Relaxed structures: In2Ga5AlP8

One point defect at a time was put into In2Ga5AlP8: P vacancy (site 3 of 8); P vacancy (site 6 of 8); Li interstitial. The perfect cell has 48 atoms. Its lattice was held, and the atoms relaxed.

A neutral P vacancy (site 3 of 8) in In2Ga5AlP8 (P3m1), 48-atom cell, spin-polarized, relaxed in r2SCAN:
{"group": "P31m", "cell": {"a": 6.794, "c": 25.971}, "sites": [["Al", "3c", 0, 0.6652, 0.7549], ["Ga", "1a", 0, 0, 0.12], ["Ga", "1a", 0, 0, 0.636], ["Ga", "1a", 0, 0, 0.8768], ["Ga", "2b", "1/3", "2/3", 0.1202], ["Ga", "2b", "1/3", "2/3", 0.6321], ["Ga", "2b", "1/3", "2/3", 0.8771], ["Ga", "3c", 0, 0.6667, 0.9985], ["Ga", "3c", 0, 0.6674, 0.2415], ["In", "1a", 0, 0, 0.3769], ["In", "2b", "1/3", "2/3", 0.3698], ["In", "3c", 0, 0.7155, 0.504], ["P", "1a", 0, 0, 0.2115], ["P", "1a", 0, 0, 0.7268], ["P", "1a", 0, 0, 0.9684], ["P", "2b", "1/3", "2/3", 0.2118], ["P", "2b", "1/3", "2/3", 0.4687], ["P", "2b", "1/3", "2/3", 0.7243], ["P", "2b", "1/3", "2/3", 0.9686], ["P", "3c", 0, 0.666, 0.8467], ["P", "3c", 0, 0.6666, 0.0901], ["P", "3c", 0, 0.6709, 0.6033], ["P", "3c", 0, 0.6716, 0.3326]]}

A neutral P vacancy (site 3 of 8) in In2Ga5AlP8 (P3m1), 48-atom cell, spin-polarized, relaxed in PBEsol:
{"group": "P31m", "cell": {"a": 6.774, "c": 25.875}, "sites": [["Al", "3c", 0, 0.6647, 0.7541], ["Ga", "1a", 0, 0, 0.1202], ["Ga", "1a", 0, 0, 0.6352], ["Ga", "1a", 0, 0, 0.8764], ["Ga", "2b", "1/3", "2/3", 0.1208], ["Ga", "2b", "1/3", "2/3", 0.6307], ["Ga", "2b", "1/3", "2/3", 0.8769], ["Ga", "3c", 0, 0.6666, 0.9986], ["Ga", "3c", 0, 0.6684, 0.2424], ["In", "1a", 0, 0, 0.3798], ["In", "2b", "1/3", "2/3", 0.3708], ["In", "3c", 0, 0.7187, 0.5027], ["P", "1a", 0, 0, 0.2119], ["P", "1a", 0, 0, 0.7262], ["P", "1a", 0, 0, 0.9684], ["P", "2b", "1/3", "2/3", 0.2129], ["P", "2b", "1/3", "2/3", 0.4689], ["P", "2b", "1/3", "2/3", 0.7232], ["P", "2b", "1/3", "2/3", 0.9687], ["P", "3c", 0, 0.6658, 0.8464], ["P", "3c", 0, 0.6664, 0.0905], ["P", "3c", 0, 0.6716, 0.6022], ["P", "3c", 0, 0.6736, 0.3339]]}

A neutral P vacancy (site 6 of 8) in In2Ga5AlP8 (P3m1), 48-atom cell, spin-polarized, relaxed in r2SCAN:
{"group": "P31m", "cell": {"a": 6.794, "c": 25.971}, "sites": [["Al", "1a", 0, 0, 0.7527], ["Al", "2b", "1/3", "2/3", 0.7505], ["Ga", "1a", 0, 0, 0.2411], ["Ga", "1a", 0, 0, 0.9977], ["Ga", "2b", "1/3", "2/3", 0.2446], ["Ga", "2b", "1/3", "2/3", 0.9976], ["Ga", "3c", 0, 0.3341, 0.8748], ["Ga", "3c", 0, 0.3345, 0.1206], ["Ga", "3c", 0, 0.3372, 0.6286], ["In", "1a", 0, 0, 0.5368], ["In", "2b", "1/3", "2/3", 0.5011], ["In", "3c", 0, 0.3243, 0.375], ["P", "1a", 0, 0, 0.0901], ["P", "1a", 0, 0, 0.3314], ["P", "1a", 0, 0, 0.8445], ["P", "2b", "1/3", "2/3", 0.0897], ["P", "2b", "1/3", "2/3", 0.3367], ["P", "2b", "1/3", "2/3", 0.5998], ["P", "2b", "1/3", "2/3", 0.8432], ["P", "3c", 0, 0.3024, 0.4736], ["P", "3c", 0, 0.3292, 0.7206], ["P", "3c", 0, 0.3336, 0.9669], ["P", "3c", 0, 0.3352, 0.2128]]}

A neutral P vacancy (site 6 of 8) in In2Ga5AlP8 (P3m1), 48-atom cell, spin-polarized, relaxed in PBEsol:
{"group": "P31m", "cell": {"a": 6.774, "c": 25.875}, "sites": [["Al", "1a", 0, 0, 0.7525], ["Al", "2b", "1/3", "2/3", 0.7493], ["Ga", "1a", 0, 0, 0.2409], ["Ga", "1a", 0, 0, 0.9976], ["Ga", "2b", "1/3", "2/3", 0.2452], ["Ga", "2b", "1/3", "2/3", 0.9975], ["Ga", "3c", 0, 0.3319, 0.6271], ["Ga", "3c", 0, 0.3346, 0.8743], ["Ga", "3c", 0, 0.3347, 0.1207], ["In", "1a", 0, 0, 0.5419], ["In", "2b", "1/3", "2/3", 0.5008], ["In", "3c", 0, 0.323, 0.376], ["P", "1a", 0, 0, 0.0903], ["P", "1a", 0, 0, 0.3315], ["P", "1a", 0, 0, 0.8445], ["P", "2b", "1/3", "2/3", 0.0898], ["P", "2b", "1/3", "2/3", 0.3378], ["P", "2b", "1/3", "2/3", 0.5991], ["P", "2b", "1/3", "2/3", 0.8425], ["P", "3c", 0, 0.2954, 0.4745], ["P", "3c", 0, 0.3282, 0.7195], ["P", "3c", 0, 0.3337, 0.9667], ["P", "3c", 0, 0.3357, 0.2132]]}

A neutral Li interstitial in In2Ga5AlP8 (P3m1), 48-atom cell, relaxed in r2SCAN:
{"group": "P31m", "cell": {"a": 6.794, "c": 25.971}, "sites": [["Al", "3c", 0, 0.336, 0.7591], ["Ga", "3c", 0, 0.3333, 0.2414], ["Ga", "3c", 0, 0.3334, 0], ["Ga", "3c", 0, 0.6507, 0.6348], ["Ga", "3c", 0, 0.6666, 0.8794], ["Ga", "3c", 0, 0.6667, 0.1207], ["In", "3c", 0, 0.3323, 0.5073], ["In", "3c", 0, 0.6665, 0.3709], ["Li", "1a", 0, 0, 0.6829], ["P", "3c", 0, 0.3246, 0.6061], ["P", "3c", 0, 0.3332, 0.3324], ["P", "3c", 0, 0.3333, 0.0914], ["P", "3c", 0, 0.3334, 0.8495], ["P", "3c", 0, 0.6659, 0.4687], ["P", "3c", 0, 0.6667, 0.2122], ["P", "3c", 0, 0.6667, 0.9706], ["P", "3c", 0, 0.6674, 0.7278]]}

A neutral Li interstitial in In2Ga5AlP8 (P3m1), 48-atom cell, relaxed in PBEsol:
{"group": "P31m", "cell": {"a": 6.774, "c": 25.875}, "sites": [["Al", "3c", 0, 0.3355, 0.7589], ["Ga", "3c", 0, 0.3333, 0.2414], ["Ga", "3c", 0, 0.3334, 0], ["Ga", "3c", 0, 0.6496, 0.6347], ["Ga", "3c", 0, 0.6666, 0.8793], ["Ga", "3c", 0, 0.6667, 0.1207], ["In", "3c", 0, 0.3322, 0.5074], ["In", "3c", 0, 0.6664, 0.3711], ["Li", "1a", 0, 0, 0.6821], ["P", "3c", 0, 0.3231, 0.606], ["P", "3c", 0, 0.3331, 0.3326], ["P", "3c", 0, 0.3333, 0.0915], ["P", "3c", 0, 0.3333, 0.8496], ["P", "3c", 0, 0.6657, 0.4688], ["P", "3c", 0, 0.6667, 0.2123], ["P", "3c", 0, 0.6667, 0.9707], ["P", "3c", 0, 0.6671, 0.7276]]}
